Monoclinic In3Sb3Se4Te5 from first principles

This crystal was built from Bi3Sb3Se4Te5 (Cm; itself made from Sb2Te3 by substitution) by replacing Bi by In.

The geometry is from PBE+D3(BJ) (VASP, 450 eV cutoff) under symmetry constraints. Values from the machine-learned potential PET-OMat-S+D3(BJ) follow a separate relaxation.

Computing times, on virtual CPUs of a shared server
Method | k-points | One run
PBE+D3(BJ) (VASP) | 8×3×3 | 5.5 min on 4 CPUs
r2SCAN+rVV10 (VASP) | 8×3×3 | 6.5 min on 8 CPUs
PET-OMat-S+D3(BJ) | n/a | under 1 s on 1 CPU
One run is the wall time to compute the 15-atom cell from scratch, at fixed geometry with those k-points, plus any analysis of its bands, orbitals and charges, which differs between methods.

The crystal is monoclinic (Cm). Its primitive cell in extended XYZ format, in Å:
15
Lattice="0 -4.1375 0 9.7334 -2.0688 0.0934 1.291 -2.0688 10.6653" pbc="T T T"
Se 4.311 -6.206 7.982
Se 7.622 -6.206 9.95
Se 10.949 -4.138 10.734
Se 6.959 -4.138 6.507
Sb 2.996 -4.138 9.281
Sb 8.252 -6.206 5.124
Sb 2.213 -4.138 2.128
Te 4.101 -4.138 4.368
Te 10.548 -6.206 7.21
Te 3.824 -2.069 0.709
Te 6.544 -2.069 2.728
Te 10.105 -4.138 3.681
In 8.751 -4.138 8.637
In 2.644 -2.069 5.766
In 8.11 -4.138 1.361

At 0 K, PET-OMat-S+D3(BJ) finds no imaginary vibration in a supercell of 60 atoms.

Property | Method and value
Formation energy (eV/atom) | PBE+D3(BJ) gives −0.259, PET-OMat-S+D3(BJ) gives −0.273
Volume per atom (Å³) | PBE+D3(BJ) gives 28.60, PET-OMat-S+D3(BJ) gives 28.51
Bulk modulus (GPa) | PET-OMat-S+D3(BJ) gives 36

It has no band gap in PBE+D3(BJ).